Orthorhombic Sc3NiO6 from first principles

The starting structure is that of Ho3GaO6 (Cmc21), with Ga replaced by Ni, and Ho replaced by Sc.

VASP relaxed the atoms and the lattice in PBE+U, with PBE PAW potentials (O, Sc_sv, Ni_pv), a 520 eV cutoff, Gaussian smearing of 0.05 eV, U = 6.2 eV on Ni d and 4×4×5 k-points along the computed cell's own vectors. r2SCAN was run once at that geometry, with no U, from the same starting spins. The spins are collinear and spin–orbit coupling is left out, so no moment has an orbital part. An atom's moment is the part within a sphere round it, so the atoms' moments needn't add up to the cell's. In a test, such moments on V to Ni lay typically 0.2 to 0.4 μB from measured ordered moments. In a test, a search of spin orders like the one below ended with antiparallel spins for three in four known antiferromagnets, and with parallel ones for seven in eight ferromagnets.

Computing times, on virtual CPUs of a shared Intel Xeon server
Method | k-points | Work | Runs | Total CPU time
PBE+U (VASP) | 4×4×5 | 1 cell of 20 atoms, relaxed | 6 | 2.3 h
r2SCAN (VASP) | 4×4×5 | 1 cell of 20 atoms, fixed geometry | 1 | 39 min
A total includes any relaxation, mostly from another method's geometry, and further runs for band edges, spin states, other properties or references, whose cells and meshes can differ.

The PBE+U formation energy is against the pure elements, each relaxed by the same method but with no U on Ni. It includes the fitted corrections of Wang et al. (2021) that the Materials Project uses: −0.687 eV for each O and −2.541 eV for each Ni. In a test on known compounds, such values lay typically 0.05 eV per atom from measured enthalpies, and over 0.18 in one case of ten. It doesn't show whether the crystal is stable against other compounds.

Net spin moment of the 20-atom cell: PBE+U gives 6.00 μB, r2SCAN gives 6.00 μB
Formation energy: PBE+U gives −3.105 eV/atom
Volume: PBE+U gives 11.26 Å³ per atom

In PBE+U the state given has parallel spins, and a gap at the computed k-points. Its spins started with sizes of 3 μB on Ni. The crystal was first relaxed from a start with parallel spins, and one other pattern of signs was then tried at that geometry. The first state is the one given. The other had antiparallel spins that cancel, and lay 10 meV per atom of Ni above it. So small a difference leaves the true order open. The relaxation kept the symmetry of the atoms and their starting spins. Any distortions of under 0.02 Å were then averaged out.

The crystal is orthorhombic (Cmc21). Its 20-atom cell in fractional coordinates:
a, b, c = 6.694, 6.694, 5.155 Å; α, β, γ = 90°, 90°, 102.93°
O 0.7856 0.2144 0.8528
O 0.2144 0.7856 0.3528
O 0.9619 0.0381 0.3278
O 0.0381 0.9619 0.8278
O 0.3164 0.3606 0.3019
O 0.6836 0.6394 0.8019
O 0.6394 0.6836 0.3019
O 0.3606 0.3164 0.8019
O 0.4326 0.894 0.8033
O 0.5674 0.106 0.3033
O 0.106 0.5674 0.8033
O 0.894 0.4326 0.3033
Sc 0.5997 0.4003 0.079
Sc 0.4003 0.5997 0.579
Sc 0.0894 0.2975 0.0237
Sc 0.9106 0.7025 0.5237
Sc 0.7025 0.9106 0.0237
Sc 0.2975 0.0894 0.5237
Ni 0.8047 0.1953 0.4989
Ni 0.1953 0.8047 0.9989

Spin moments in μB, in the same order of atoms:
PBE+U: 0.16 0.16 0.22 0.22 0.01 0.01 0.01 0.01 0.19 0.19 0.19 0.19 0.00 0.00 0.01 0.01 0.01 0.01 2.03 2.03
r2SCAN: 0.20 0.20 0.25 0.25 0.01 0.01 0.01 0.01 0.22 0.22 0.22 0.22 0.00 0.00 0.00 0.00 0.00 0.00 1.88 1.88